Relaxed structures: Ca2CuF8

Films of Ca2CuF8 with (100) faces were cut to different thicknesses. Each has the bulk's composition, and bare surfaces. Indices refer to the conventional cell of the ordered crystal (C2/m). The in-plane lattice was held at the bulk's, and all atoms relaxed.

The (100) surface of Ca2CuF8 (C2/m), 4.4 Å film, spin-polarized, relaxed in r2SCAN (VASP):
11
Lattice="7.1891 0 0 0 4.439 0 0 0 15.8137" pbc="T T F"
Ca 0 1.746 6.664
F 3.595 4.148 6.779
F 2.214 2.036 6.856
F 4.975 2.036 6.856
F 0 3.977 6.908
Cu 3.595 2.806 7.907
F 0 1.635 8.906
F 3.595 1.464 9.034
F 2.214 3.577 8.957
F 4.975 3.577 8.957
Ca 0 3.867 9.15

The (100) surface of Ca2CuF8 (C2/m), 4.4 Å film, spin-polarized, relaxed in PBEsol (Quantum ESPRESSO):
11
Lattice="7.1994 0 0 0 4.4196 0 0 0 15.8137" pbc="T T F"
Ca 0 1.739 6.687
F 3.6 4.113 6.763
F 2.2 2.015 6.865
F 4.999 2.015 6.865
F 0 3.962 6.915
Cu 3.6 2.794 7.907
F 0 1.626 8.899
F 2.2 3.573 8.949
F 4.999 3.573 8.949
F 3.6 1.475 9.051
Ca 0 3.849 9.126

The (100) surface of Ca2CuF8 (C2/m), 8.9 Å film, spin-polarized, relaxed in r2SCAN (VASP):
22
Lattice="7.1891 0 0 0 4.439 0 0 0 20.2511" pbc="T T F"
F 2.248 2.109 6.695
F 4.941 2.109 6.695
F 3.595 4.22 6.716
Ca 0 1.743 6.779
F 0 3.968 7.101
Cu 3.595 2.83 7.765
F 3.595 1.398 8.79
F 0 1.639 8.911
F 2.298 3.582 8.954
F 4.891 3.582 8.954
Ca 0 3.86 9.505
Ca 3.595 0.12 10.746
F 1.296 0.398 11.297
F 5.893 0.398 11.297
F 3.595 2.341 11.34
F 0 2.582 11.461
Cu 0 1.15 12.486
F 3.595 0.012 13.15
Ca 3.595 2.237 13.472
F 0 4.199 13.535
F 1.347 1.871 13.556
F 5.842 1.871 13.556

The (100) surface of Ca2CuF8 (C2/m), 8.9 Å film, spin-polarized, relaxed in PBEsol (Quantum ESPRESSO):
22
Lattice="7.1994 0 0 0 4.4196 0 0 0 20.2511" pbc="T T F"
F 2.237 2.089 6.703
F 4.963 2.089 6.703
F 3.6 4.186 6.715
Ca 0 1.744 6.821
F 0 3.958 7.138
Cu 3.6 2.81 7.768
F 3.6 1.385 8.796
F 0 1.64 8.924
F 2.3 3.567 8.968
F 4.899 3.567 8.968
Ca 0 3.849 9.513
Ca 3.6 0.114 10.738
F 1.299 0.396 11.283
F 5.9 0.396 11.283
F 3.6 2.322 11.327
F 0 2.578 11.455
Cu 0 1.153 12.483
F 3.6 0.005 13.113
Ca 3.6 2.219 13.43
F 1.363 1.874 13.548
F 5.837 1.874 13.548
F 0 4.196 13.536

The (100) surface of Ca2CuF8 (C2/m), 13.3 Å film, spin-polarized, relaxed in r2SCAN (VASP):
33
Lattice="7.1891 0 0 0 4.439 0 0 0 24.6885" pbc="T T F"
Ca 0 1.756 6.691
F 2.249 2.079 6.743
F 4.94 2.079 6.743
F 3.595 4.19 6.762
F 0 3.981 6.991
Cu 3.595 2.803 7.819
F 0 1.658 8.816
F 3.595 1.388 8.871
F 2.303 3.564 8.993
F 4.886 3.564 8.993
Ca 0 3.882 9.379
Ca 3.595 0.103 10.875
F 1.279 0.443 11.174
F 5.91 0.443 11.174
F 0 2.623 11.355
F 3.595 2.326 11.542
Cu 0 1.173 12.344
F 3.595 0.021 13.147
F 0 4.163 13.334
F 1.279 1.904 13.514
F 5.91 1.904 13.514
Ca 3.595 2.244 13.813
Ca 0 2.904 15.31
F 2.303 3.222 15.696
F 4.886 3.222 15.696
F 3.595 0.959 15.818
F 0 0.689 15.872
Cu 3.595 3.983 16.87
F 0 2.805 17.698
F 2.249 0.268 17.946
F 4.94 0.268 17.946
F 3.595 2.596 17.926
Ca 0 0.591 17.997

The (100) surface of Ca2CuF8 (C2/m), 13.3 Å film, spin-polarized, relaxed in PBEsol (Quantum ESPRESSO):
33
Lattice="7.1994 0 0 0 4.4196 0 0 0 24.6885" pbc="T T F"
Ca 0 1.753 6.738
F 2.24 2.061 6.769
F 4.959 2.061 6.769
F 3.6 4.159 6.78
F 0 3.967 7.03
Cu 3.6 2.786 7.842
F 0 1.652 8.834
F 3.6 1.378 8.896
F 2.302 3.552 9.019
F 4.897 3.552 9.019
Ca 0 3.864 9.388
Ca 3.6 0.1 10.905
F 1.278 0.431 11.166
F 5.921 0.431 11.166
F 0 2.607 11.357
F 3.6 2.306 11.548
Cu 0 1.168 12.344
F 3.6 0.03 13.14
F 0 4.149 13.331
F 1.278 1.906 13.523
F 5.921 1.906 13.523
Ca 3.6 2.236 13.783
Ca 0 2.892 15.3
F 2.302 3.205 15.67
F 4.897 3.205 15.67
F 3.6 0.958 15.792
F 0 0.684 15.855
Cu 3.6 3.97 16.846
F 0 2.79 17.659
F 2.24 0.276 17.92
F 4.959 0.276 17.92
F 3.6 2.597 17.909
Ca 0 0.584 17.95
